Computed properties of CsRb3H4Se4 (P1)

This crystal was derived from CsHSe (P-1) by replacing 75% of the Cs by Rb in an ordered pattern.

Method
Our DFT code relaxed the cell in PBEsol, with our DFT code's soft PAW datasets, plane waves to 420 eV, Gaussian smearing of 0.02 eV. A copy was also relaxed with the hybrid HSE06 (VASP) and the machine-learned potential MACE-MPA-0.

Computing times, on virtual CPUs of a shared AMD EPYC server
Method | k-points | One run
PBEsol (our DFT code) | 4×4×4 | 93 s on 1 CPU
r2SCAN (our DFT code) | 4×4×4 | 63 s on 1 CPU
DD-RSH-CAM (VASP) | 2×2×2 | not given
HSE06 (VASP) | 2×2×2 | not given
MACE-MPA-0 | n/a | under 1 s on 1 CPU
One run is the wall time to compute the 12-atom cell from scratch, at fixed geometry with those k-points, plus any analysis of its bands, orbitals and charges, which differs between methods. One run of DD-RSH-CAM (VASP) leaves out the run for its permittivity. Semilocal runs correct the energies, forces and stresses of HSE06 (VASP) for a coarse k-mesh, and a single run's time leaves them out.

The relaxed crystal lies within 0.1 Å of the higher symmetry Cm. In a test of crystals so near a higher symmetry, about one in twenty had stopped over 1 meV per atom short of its minimum. The HSE06 k-mesh is coarse, which can put its gap about 0.05 eV off.

Structure
The crystal is triclinic (P1). Its primitive cell in POSCAR format:
CsRb3H4Se4
1.0
-4.6847 5.3851 -0.1135
4.6944 5.3807 0.0419
3.2309 -0.0823 -6.9047
H Se Rb Cs
4 4 3 1
Direct
0.9304 0.8151 0.5848
0.4458 0.3004 0.6124
0.5559 0.6951 0.3979
0.0584 0.1975 0.3981
0.6302 0.6238 0.2578
0.1272 0.1211 0.2579
0.8689 0.8803 0.7342
0.3803 0.369 0.7582
0.8834 0.3681 0.7567
0.3811 0.8658 0.7567
0.6182 0.1329 0.245
0.1204 0.6309 0.2403

Properties
Method | Band gap (eV) | Formation energy (eV/atom) | Volume per atom (Å³) | Bulk modulus (GPa)
PBEsol | 2.52 | −0.693 | 29.28 | n/a
HSE06 | 3.62 | −0.780 | 31.47 | n/a
MACE-MPA-0 | n/a | −0.738 | 30.48 | 13

In PBEsol the gap is direct in this ordered cell; the valence edge is mainly Se p; the conduction edge is mainly Rb s and Se s. The hybrid DD-RSH-CAM in the program VASP disagrees on the band gap, giving 5.24 eV.

Stability
At 0 K, PBEsol finds almost no stiffness against one strain, though r2SCAN in our DFT code finds no imaginary vibration at the zone centre. Its PBEsol energy of mixing from CsHSe and RbHSe in the P-1 structure is +4 meV/atom.